Relaxed structures: CsNaSeF6

Biaxial strain was applied to CsNaSeF6 in the (0001) plane. Positive strain is tensile. Indices refer to the conventional cell of the ordered crystal (P312). The atoms and the rest of the lattice relaxed, so that the only stress is the imposed one.

CsNaSeF6 (P312), relaxed in LDA (CP2K):
{"group": "P312", "cell": {"a": 5.675, "c": 6.098}, "sites": [["Cs", "1a", 0, 0, 0], ["F", "6l", 0.3975, 0.0409, 0.6818], ["Na", "1d", "1/3", "2/3", 0.5], ["Se", "1f", "2/3", "1/3", 0.5]]}

CsNaSeF6 (P312), -2% biaxial strain in the (0001) plane, relaxed in r2SCAN (our DFT code):
{"group": "P312", "cell": {"a": 5.649, "c": 6.46}, "sites": [["Cs", "1a", 0, 0, 0], ["F", "6l", 0.3968, 0.0422, 0.6744], ["Na", "1d", "1/3", "2/3", 0.5], ["Se", "1f", "2/3", "1/3", 0.5]]}

CsNaSeF6 (P312), -2% biaxial strain in the (0001) plane, relaxed in PBEsol (our DFT code):
{"group": "P312", "cell": {"a": 5.695, "c": 6.353}, "sites": [["Cs", "1a", 0, 0, 0], ["F", "6l", 0.398, 0.0445, 0.6772], ["Na", "1d", "1/3", "2/3", 0.5], ["Se", "1f", "2/3", "1/3", 0.5]]}

CsNaSeF6 (P312), -2% biaxial strain in the (0001) plane, relaxed in LDA (CP2K):
{"group": "P312", "cell": {"a": 5.562, "c": 6.236}, "sites": [["Cs", "1a", 0, 0, 0], ["F", "6l", 0.3927, 0.0383, 0.68], ["Na", "1d", "1/3", "2/3", 0.5], ["Se", "1f", "2/3", "1/3", 0.5]]}

CsNaSeF6 (P312), -1% biaxial strain in the (0001) plane, relaxed in r2SCAN (our DFT code):
{"group": "P312", "cell": {"a": 5.707, "c": 6.393}, "sites": [["Cs", "1a", 0, 0, 0], ["F", "6l", 0.3994, 0.0436, 0.6753], ["Na", "1d", "1/3", "2/3", 0.5], ["Se", "1f", "2/3", "1/3", 0.5]]}

CsNaSeF6 (P312), -1% biaxial strain in the (0001) plane, relaxed in PBEsol (our DFT code):
{"group": "P312", "cell": {"a": 5.753, "c": 6.288}, "sites": [["Cs", "1a", 0, 0, 0], ["F", "6l", 0.4004, 0.0459, 0.6781], ["Na", "1d", "1/3", "2/3", 0.5], ["Se", "1f", "2/3", "1/3", 0.5]]}

CsNaSeF6 (P312), -1% biaxial strain in the (0001) plane, relaxed in LDA (CP2K):
{"group": "P312", "cell": {"a": 5.619, "c": 6.168}, "sites": [["Cs", "1a", 0, 0, 0], ["F", "6l", 0.3952, 0.0394, 0.6808], ["Na", "1d", "1/3", "2/3", 0.5], ["Se", "1f", "2/3", "1/3", 0.5]]}

CsNaSeF6 (P312), +1% biaxial strain in the (0001) plane, relaxed in r2SCAN (our DFT code):
{"group": "P312", "cell": {"a": 5.822, "c": 6.26}, "sites": [["Cs", "1a", 0, 0, 0], ["F", "6l", 0.4042, 0.0465, 0.6772], ["Na", "1d", "1/3", "2/3", 0.5], ["Se", "1f", "2/3", "1/3", 0.5]]}

CsNaSeF6 (P312), +1% biaxial strain in the (0001) plane, relaxed in PBEsol (our DFT code):
{"group": "P312", "cell": {"a": 5.87, "c": 6.16}, "sites": [["Cs", "1a", 0, 0, 0], ["F", "6l", 0.4049, 0.049, 0.6799], ["Na", "1d", "1/3", "2/3", 0.5], ["Se", "1f", "2/3", "1/3", 0.5]]}

CsNaSeF6 (P312), +1% biaxial strain in the (0001) plane, relaxed in LDA (CP2K):
{"group": "P312", "cell": {"a": 5.732, "c": 6.03}, "sites": [["Cs", "1a", 0, 0, 0], ["F", "6l", 0.3996, 0.0424, 0.6827], ["Na", "1d", "1/3", "2/3", 0.5], ["Se", "1f", "2/3", "1/3", 0.5]]}

CsNaSeF6 (P312), +2% biaxial strain in the (0001) plane, relaxed in r2SCAN (our DFT code):
{"group": "P312", "cell": {"a": 5.88, "c": 6.192}, "sites": [["Cs", "1a", 0, 0, 0], ["F", "6l", 0.4063, 0.0481, 0.6783], ["Na", "1d", "1/3", "2/3", 0.5], ["Se", "1f", "2/3", "1/3", 0.5]]}

CsNaSeF6 (P312), +2% biaxial strain in the (0001) plane, relaxed in PBEsol (our DFT code):
{"group": "P312", "cell": {"a": 5.928, "c": 6.095}, "sites": [["Cs", "1a", 0, 0, 0], ["F", "6l", 0.4069, 0.0507, 0.6809], ["Na", "1d", "1/3", "2/3", 0.5], ["Se", "1f", "2/3", "1/3", 0.5]]}

CsNaSeF6 (P312), +2% biaxial strain in the (0001) plane, relaxed in LDA (CP2K):
{"group": "P312", "cell": {"a": 5.789, "c": 5.951}, "sites": [["Cs", "1a", 0, 0, 0], ["F", "6l", 0.4018, 0.0439, 0.6841], ["Na", "1d", "1/3", "2/3", 0.5], ["Se", "1f", "2/3", "1/3", 0.5]]}

CsNaSeF6 (P312), +2% biaxial strain in the (0001) plane, other dimensions held, relaxed in r2SCAN (our DFT code):
{"group": "P312", "cell": {"a": 5.88, "c": 6.326}, "sites": [["Cs", "1a", 0, 0, 0], ["F", "6l", 0.4057, 0.0488, 0.675], ["Na", "1d", "1/3", "2/3", 0.5], ["Se", "1f", "2/3", "1/3", 0.5]]}

CsNaSeF6 (P312), +2% biaxial strain in the (0001) plane, other dimensions held, relaxed in PBEsol (our DFT code):
{"group": "P312", "cell": {"a": 5.928, "c": 6.224}, "sites": [["Cs", "1a", 0, 0, 0], ["F", "6l", 0.4065, 0.0513, 0.6777], ["Na", "1d", "1/3", "2/3", 0.5], ["Se", "1f", "2/3", "1/3", 0.5]]}

CsNaSeF6 (P312), +2% biaxial strain in the (0001) plane, other dimensions held, relaxed in LDA (CP2K):
{"group": "P312", "cell": {"a": 5.789, "c": 6.099}, "sites": [["Cs", "1a", 0, 0, 0], ["F", "6l", 0.4007, 0.0448, 0.6803], ["Na", "1d", "1/3", "2/3", 0.5], ["Se", "1f", "2/3", "1/3", 0.5]]}
